Ga6P2AsSb3 (Pmm2)

Ga6P2AsSb3 was derived from In6P2AsSb3 (Pmm2; itself made from InP by substitution) by replacing In by Ga.

PBEsol: plane-wave DFT (our DFT code), gave the structure
PBE0: hybrid DFT (VASP), at the PBEsol geometry
PET-OMAD-S: machine-learned potential, relaxed for itself

Computing times, on virtual CPUs of a shared Intel Xeon (Granite Rapids) server
Method | k-points | One run
PBEsol (our DFT code) | 6×6×2 | 3.2 min on 1 CPU
r2SCAN (our DFT code) | 6×6×2 | 92 s on 2 CPUs
PBE0 (VASP) | 4×4×1 | not given
PET-OMAD-S | n/a | under 1 s on 1 CPU
One run is the wall time to compute the 12-atom cell from scratch, at fixed geometry with those k-points, plus any analysis of its bands, orbitals and charges, which differs between methods.

The formation energy's elemental references include orthorhombic P.

Band gap (eV): PBEsol gives 0.10, PBE0 gives 1.59
Formation energy (eV/atom): PBEsol gives −0.193, PET-OMAD-S gives −0.204
Volume per atom (Å³): PBEsol gives 24.53, PET-OMAD-S gives 24.49
Bulk modulus (GPa): PBEsol gives 63, PET-OMAD-S gives 59

The PBEsol gap is so narrow that the bands may be crossed or inverted.

At 0 K, PBEsol finds no imaginary vibration at the zone centre.

The crystal is orthorhombic, Pmm2 (No. 25), with a = 4.115 Å, b = 4.115 Å, c = 17.384 Å. Its sites are P 1c (1/2, 0, 0.0711), 1b (0, 1/2, 0.9250); As 1b (0, 1/2, 0.5893); Ga 1a (0, 0, 0.9980), 1d (1/2, 1/2, 0.8515), 1a (0, 0, 0.6689), 1d (1/2, 1/2, 0.5098), 1a (0, 0, 0.3271), 1d (1/2, 1/2, 0.1446); Sb 1c (1/2, 0, 0.7601), 1c (1/2, 0, 0.4183), 1b (0, 1/2, 0.2362).